Relaxed structures: VIr3

Films of VIr3 with (0001) faces were cut to different thicknesses. Each has the bulk's composition, and bare surfaces. The in-plane lattice was held at the bulk's, and all atoms relaxed.

The (0001) surface of VIr3 (P63/mmc), 4.3 Å film, relaxed in r2SCAN:
8
Lattice="5.4251 0 0 -2.7126 4.6983 0 0 0 15.1552" pbc="T T F"
Ir 0 1.626 6.555
V 2.713 1.566 6.622
Ir -1.304 3.885 6.555
Ir 1.304 3.885 6.555
V 0 3.132 8.533
Ir 1.408 0.813 8.6
Ir 4.017 0.813 8.6
Ir 2.713 3.072 8.6

The (0001) surface of VIr3 (P63/mmc), 4.3 Å film, relaxed in PBEsol:
8
Lattice="5.4018 0 0 -2.7009 4.6781 0 0 0 15.1552" pbc="T T F"
Ir 0 1.616 6.557
V 2.701 1.559 6.616
Ir -1.301 3.87 6.557
Ir 1.301 3.87 6.557
V 0 3.119 8.539
Ir 1.4 0.808 8.598
Ir 4.002 0.808 8.598
Ir 2.701 3.062 8.598

The (0001) surface of VIr3 (P63/mmc), 4.3 Å film, relaxed in r2SCAN+SOC:
8
Lattice="5.4247 0 0 -2.7123 4.6979 0 0 0 15.1552" pbc="T T F"
Ir 0 1.624 6.551
V 2.712 1.566 6.621
Ir -1.306 3.886 6.551
Ir 1.306 3.886 6.551
V 0 3.132 8.534
Ir 1.407 0.812 8.604
Ir 4.018 0.812 8.604
Ir 2.712 3.074 8.604

The (0001) surface of VIr3 (P63/mmc), 6.5 Å film, relaxed in r2SCAN:
12
Lattice="5.4251 0 0 -2.7126 4.6983 0 0 0 17.3104" pbc="T T F"
Ir 0 1.618 6.542
Ir -1.312 3.889 6.542
Ir 1.312 3.889 6.542
V 2.713 1.566 6.634
Ir 1.34 0.773 8.655
Ir 4.085 0.773 8.655
V 0 3.132 8.655
Ir 2.713 3.151 8.655
V 2.713 1.566 10.677
Ir 0 1.618 10.768
Ir -1.312 3.889 10.768
Ir 1.312 3.889 10.768

The (0001) surface of VIr3 (P63/mmc), 6.5 Å film, relaxed in PBEsol:
12
Lattice="5.4018 0 0 -2.7009 4.6781 0 0 0 17.3104" pbc="T T F"
Ir 0 1.608 6.549
Ir -1.308 3.874 6.549
Ir 1.308 3.874 6.549
V 2.701 1.559 6.633
Ir 1.336 0.771 8.655
Ir 4.066 0.771 8.655
V 0 3.119 8.655
Ir 2.701 3.135 8.655
V 2.701 1.559 10.677
Ir 0 1.608 10.761
Ir -1.308 3.874 10.761
Ir 1.308 3.874 10.761

The (0001) surface of VIr3 (P63/mmc), 6.5 Å film, relaxed in r2SCAN+SOC:
12
Lattice="5.4247 0 0 -2.7123 4.6979 0 0 0 17.3104" pbc="T T F"
Ir 0 1.614 6.539
Ir -1.314 3.891 6.539
Ir 1.314 3.891 6.539
V 2.712 1.566 6.635
Ir 1.341 0.774 8.655
Ir 4.084 0.774 8.655
V 0 3.132 8.655
Ir 2.712 3.149 8.655
V 2.712 1.566 10.676
Ir 0 1.614 10.772
Ir -1.314 3.891 10.772
Ir 1.314 3.891 10.772

The (0001) surface of VIr3 (P63/mmc), 8.6 Å film, relaxed in r2SCAN:
16
Lattice="5.4251 0 0 -2.7126 4.6983 0 0 0 19.4656" pbc="T T F"
Ir 0 1.612 6.535
Ir -1.317 3.892 6.535
Ir 1.317 3.892 6.535
V 2.713 1.566 6.622
Ir 1.356 0.783 8.649
Ir 4.069 0.783 8.649
V 0 3.132 8.621
Ir 2.713 3.133 8.649
Ir 0 1.566 10.816
V 2.713 1.566 10.844
Ir -1.357 3.915 10.816
Ir 1.357 3.915 10.816
V 0 3.132 12.844
Ir 1.396 0.806 12.931
Ir 4.029 0.806 12.931
Ir 2.713 3.087 12.931

The (0001) surface of VIr3 (P63/mmc), 8.6 Å film, relaxed in PBEsol:
16
Lattice="5.4018 0 0 -2.7009 4.6781 0 0 0 19.4656" pbc="T T F"
Ir 0 1.602 6.546
Ir -1.314 3.877 6.546
Ir 1.314 3.877 6.546
V 2.701 1.559 6.625
V 0 3.119 8.629
Ir 1.35 0.78 8.654
Ir 4.051 0.78 8.654
Ir 2.701 3.119 8.654
Ir 0 1.559 10.812
V 2.701 1.559 10.836
Ir -1.35 3.898 10.812
Ir 1.35 3.898 10.812
V 0 3.119 12.841
Ir 1.387 0.801 12.92
Ir 4.015 0.801 12.92
Ir 2.701 3.076 12.92

The (0001) surface of VIr3 (P63/mmc), 8.6 Å film, relaxed in r2SCAN+SOC:
16
Lattice="5.4247 0 0 -2.7123 4.6979 0 0 0 19.4656" pbc="T T F"
Ir 0 1.61 6.533
Ir -1.318 3.893 6.533
Ir 1.318 3.893 6.533
V 2.712 1.566 6.62
Ir 1.357 0.784 8.649
Ir 4.068 0.784 8.649
V 0 3.132 8.62
Ir 2.712 3.131 8.649
Ir 0 1.567 10.816
V 2.712 1.566 10.846
Ir -1.355 3.914 10.816
Ir 1.355 3.914 10.816
V 0 3.132 12.845
Ir 1.394 0.805 12.933
Ir 4.03 0.805 12.933
Ir 2.712 3.088 12.933
